Relaxed structures: HfZrN2

A uniaxial stress strained HfZrN2 along [0001]. Positive strain is tensile. The atoms and the rest of the lattice relaxed, so that the only stress is the imposed one.

HfZrN2 (P-6m2), +1.2% uniaxial strain along [0001], relaxed in PBE (VASP):
{"group": "P-6m2", "cell": {"a": 3.165, "c": 5.536}, "sites": [["Hf", "1a", 0, 0, 0], ["N", "2h", "1/3", "2/3", 0.2457], ["Zr", "1f", "2/3", "1/3", 0.5]]}

HfZrN2 (P-6m2), +2.4% uniaxial strain along [0001], relaxed in PBE (VASP):
{"group": "P-6m2", "cell": {"a": 3.158, "c": 5.602}, "sites": [["Hf", "1a", 0, 0, 0], ["N", "2h", "1/3", "2/3", 0.2454], ["Zr", "1f", "2/3", "1/3", 0.5]]}

HfZrN2 (P-6m2), +3.6% uniaxial strain along [0001], relaxed in PBE (VASP):
{"group": "P-6m2", "cell": {"a": 3.151, "c": 5.667}, "sites": [["Hf", "1a", 0, 0, 0], ["N", "2h", "1/3", "2/3", 0.245], ["Zr", "1f", "2/3", "1/3", 0.5]]}

HfZrN2 (P-6m2), +3.6% uniaxial strain along [0001], other dimensions held, relaxed in PBE (VASP):
{"group": "P-6m2", "cell": {"a": 3.171, "c": 5.667}, "sites": [["Hf", "1a", 0, 0, 0], ["N", "2h", "1/3", "2/3", 0.245], ["Zr", "1f", "2/3", "1/3", 0.5]]}
